Crystal record: Zn2PbSnTe4 (P2/m)

This crystal was modelled from Mg2PbSnS4 (P2/m; itself made from PbS by substitution) by replacing S by Te, then replacing Mg by Zn.

PBEsol: plane-wave DFT (VASP), gave the structure
PET-OMAD-S: machine-learned potential, relaxed for itself
r2SCAN: meta-GGA DFT (VASP), relaxed for itself

Computing times, on virtual CPUs of a shared Intel Xeon server
Method | k-points | One run
PBEsol (VASP) | 5×9×5 | 2.7 min on 2 CPUs
r2SCAN (VASP) | 5×9×5 | 3.2 min on 16 CPUs
HSE06 (VASP) | 3×5×3 | 13 min on 16 CPUs
PET-OMAD-S | n/a | under 1 s on 1 CPU
One run is the wall time to compute the 8-atom cell from scratch, at fixed geometry with those k-points, plus any analysis of its bands, orbitals and charges, which differs between methods.

A machine-learned potential finds that this structure, once disturbed, distorts and gains at least 107 meV per atom. The density of states is a broadened average over interpolated bands, and can be 20% or more from the value at the Fermi level itself.

The crystal is monoclinic, P2/m (No. 10), with a = 7.323 Å, b = 4.210 Å, c = 7.437 Å, β = 109.3°. Its sites are Zn 1a (0, 0, 0), 1e (1/2, 1/2, 0); Te 2m (0.743, 0, 0.219), 2n (0.233, 1/2, 0.215); Sn 1f (0, 1/2, 1/2); Pb 1g (1/2, 0, 1/2).

Formation energy (eV/atom): PBEsol gives −0.223, PET-OMAD-S gives −0.240, r2SCAN gives −0.279
Volume per atom (Å³): PBEsol gives 27.04, PET-OMAD-S gives 26.99, r2SCAN gives 28.19
Bulk modulus (GPa): PBEsol gives 53, PET-OMAD-S gives 50
Density of states within 0.4 eV of E_F (states/eV per atom): PBEsol gives 0.27, r2SCAN gives 0.22
Shear modulus (GPa): PBEsol gives 18, PET-OMAD-S gives 18
Debye temperature from elasticity (K): PBEsol gives 175, PET-OMAD-S gives 174

It has no band gap in PBEsol.

At 0 K, PET-OMAD-S finds no imaginary vibration in a supercell of 16 atoms.